Relaxed structures: SiO2

The crystal structure of SiO2 was changed from Pa-3 to anatase or fluorite. The composition was held, and the atoms and the lattice relaxed within each structure's symmetry.

SiO2 (Pa-3), relaxed in HSE06 (VASP):
{"group": "Pa-3", "cell": {"a": 4.429}, "sites": [["O", "8c", 0.1558, 0.6558, 0.8442], ["Si", "4a", 0, 0, 0]]}

SiO2 (Pa-3), relaxed in LDA (GPAW):
{"group": "Pa-3", "cell": {"a": 4.434}, "sites": [["O", "8c", 0.1556, 0.6556, 0.8444], ["Si", "4a", 0, 0, 0]]}

SiO2 (I41/amd), relaxed in HSE06 (VASP):
{"group": "I4_1/amd", "origin": 2, "cell": {"a": 3.482, "c": 8.417}, "sites": [["O", "8e", 0, 0.25, 0.1665], ["Si", "4b", 0, 0.25, 0.375]]}

SiO2 (I41/amd), relaxed in LDA (GPAW):
{"group": "I4_1/amd", "origin": 2, "cell": {"a": 3.486, "c": 8.436}, "sites": [["O", "8e", 0, 0.25, 0.1663], ["Si", "4b", 0, 0.25, 0.375]]}

SiO2 (Fm-3m), unstable to distortion according to a learned potential, relaxed in HSE06 (VASP):
{"group": "Fm-3m", "cell": {"a": 4.51}, "sites": [["O", "8c", 0.25, 0.25, 0.25], ["Si", "4a", 0, 0, 0]]}
